Relaxed structures: TiMo3Ga2C2

One point defect at a time was put into TiMo3Ga2C2: Ga vacancy (next to 6 Ga and 6 Mo); Ga-on-Mo antisite (site 3 of 3). The perfect cell has 32 atoms. Its lattice was held, and the atoms relaxed.

A neutral Ga vacancy (next to 6 Ga and 6 Mo) in TiMo3Ga2C2 (P3m1), 32-atom cell, relaxed in r2SCAN:
{"group": "P3m1", "cell": {"a": 6.104, "c": 13.118}, "sites": [["C", "1b", "1/3", "2/3", 0.4172], ["C", "1b", "1/3", "2/3", 0.9091], ["C", "3d", 0.3341, 0.167, 0.4152], ["C", "3d", 0.3342, 0.1671, 0.9118], ["Ga", "1c", "2/3", "1/3", 0.1638], ["Ga", "3d", 0.0044, 0.5022, 0.6625], ["Ga", "3d", 0.1662, 0.3323, 0.1644], ["Mo", "1a", 0, 0, 0.3263], ["Mo", "1c", "2/3", "1/3", 0.5048], ["Mo", "1c", "2/3", "1/3", 0.8215], ["Mo", "3d", 0.1658, 0.3316, 0.8222], ["Mo", "3d", 0.1676, 0.3351, 0.5031], ["Mo", "3d", 0.5, 0, 0.3256], ["Ti", "1a", 0, 0, 0.998], ["Ti", "3d", 0.0004, 0.5002, 0.9982]]}

A neutral Ga vacancy (next to 6 Ga and 6 Mo) in TiMo3Ga2C2 (P3m1), 32-atom cell, relaxed in PBEsol:
{"group": "P3m1", "cell": {"a": 6.059, "c": 13.087}, "sites": [["C", "1b", "1/3", "2/3", 0.417], ["C", "1b", "1/3", "2/3", 0.9093], ["C", "3d", 0.3336, 0.1668, 0.9118], ["C", "3d", 0.3336, 0.1668, 0.4151], ["Ga", "1c", "2/3", "1/3", 0.1633], ["Ga", "3d", 0.0016, 0.5008, 0.6628], ["Ga", "3d", 0.1662, 0.3324, 0.1638], ["Mo", "1a", 0, 0, 0.3265], ["Mo", "1c", "2/3", "1/3", 0.5038], ["Mo", "1c", "2/3", "1/3", 0.8227], ["Mo", "3d", 0.0005, 0.5002, 0.3256], ["Mo", "3d", 0.1662, 0.3324, 0.8226], ["Mo", "3d", 0.1676, 0.3352, 0.5032], ["Ti", "1a", 0, 0, 0.9979], ["Ti", "3d", 0.0006, 0.5003, 0.9983]]}

A neutral Ga-on-Mo antisite (site 3 of 3) in TiMo3Ga2C2 (P3m1), 32-atom cell, relaxed in r2SCAN:
{"group": "P3m1", "cell": {"a": 6.104, "c": 13.118}, "sites": [["C", "1c", "2/3", "1/3", 0.4141], ["C", "1c", "2/3", "1/3", 0.9117], ["C", "3d", 0.1673, 0.3346, 0.4124], ["C", "3d", 0.1673, 0.3346, 0.9141], ["Ga", "1a", 0, 0, 0.1645], ["Ga", "1a", 0, 0, 0.8221], ["Ga", "1b", "1/3", "2/3", 0.6635], ["Ga", "3d", 0.3332, 0.1666, 0.6603], ["Ga", "3d", 0.5024, 0.0048, 0.1638], ["Mo", "1a", 0, 0, 0.5021], ["Mo", "1b", "1/3", "2/3", 0.3215], ["Mo", "3d", 0.0034, 0.5017, 0.5018], ["Mo", "3d", 0.0075, 0.5037, 0.8266], ["Mo", "3d", 0.3344, 0.1672, 0.3249], ["Ti", "1b", "1/3", "2/3", 0.0035], ["Ti", "3d", 0.332, 0.166, 0.9992]]}

A neutral Ga-on-Mo antisite (site 3 of 3) in TiMo3Ga2C2 (P3m1), 32-atom cell, relaxed in PBEsol:
{"group": "P3m1", "cell": {"a": 6.059, "c": 13.087}, "sites": [["C", "1c", "2/3", "1/3", 0.4139], ["C", "1c", "2/3", "1/3", 0.9119], ["C", "3d", 0.1672, 0.3345, 0.4123], ["C", "3d", 0.1675, 0.3349, 0.9142], ["Ga", "1a", 0, 0, 0.1639], ["Ga", "1a", 0, 0, 0.8226], ["Ga", "1b", "1/3", "2/3", 0.6636], ["Ga", "3d", 0.3335, 0.1668, 0.6606], ["Ga", "3d", 0.5022, 0.0044, 0.1634], ["Mo", "1a", 0, 0, 0.5022], ["Mo", "1b", "1/3", "2/3", 0.3217], ["Mo", "3d", 0.0032, 0.5016, 0.5016], ["Mo", "3d", 0.0069, 0.5034, 0.8268], ["Mo", "3d", 0.3342, 0.1671, 0.3248], ["Ti", "1b", "1/3", "2/3", 0.0032], ["Ti", "3d", 0.3322, 0.1661, 0.9993]]}
